Tetragonal SnGeN2 from first principles

The starting structure is that of MgSiN2 (I-42d), with Si replaced by Sn and Mg replaced by Ge.

PBEsol: plane-wave DFT (VASP), gave the structure
LAK: meta-GGA DFT (VASP), at the PBEsol geometry

Computing times, on virtual CPUs of a shared server
Method | k-points | One run
PBEsol (VASP) | 9×9×9 | 4.3 min on 1 CPU
LAK (VASP) | 9×9×9 | 3.2 min on 6 CPUs
One run is the wall time to compute the 8-atom cell from scratch, at fixed geometry with those k-points, plus any analysis of its bands, orbitals and charges, which differs between methods.

A machine-learned potential finds that this structure, once disturbed, distorts and gains at least 218 meV per atom. The density of states is a broadened average over interpolated bands, and can be 20% or more from the value at the Fermi level itself.

The crystal is tetragonal (I-42d). Its primitive cell in extended XYZ format, in Å:
8
Lattice="-2.7756 2.7756 3.678 2.7756 -2.7756 3.678 2.7756 2.7756 -3.678" pbc="T T T"
N 1.388 1.924 2.759
N 1.924 -1.388 4.598
N 1.388 0.851 -0.92
N 0.851 4.163 0.92
Ge 0 0 0
Ge 0 2.776 1.839
Sn 2.776 0 1.839
Sn 0 0 3.678

Property | Method and value
Band gap (eV) | PBEsol gives 0.00, LAK gives 0.30
Formation energy (eV/atom) | PBEsol gives 0.196
Volume per atom (Å³) | PBEsol gives 14.17
Density of states at E_F (states/eV per atom) | PBEsol gives 0.03

It has no band gap in PBEsol, and the states at the Fermi level are mainly N p, Sn p and Sn s. The machine-learned potential SevenNet-0 has no result, as it relaxes the crystal to another structure.

In PBEsol it is unstable against its elements.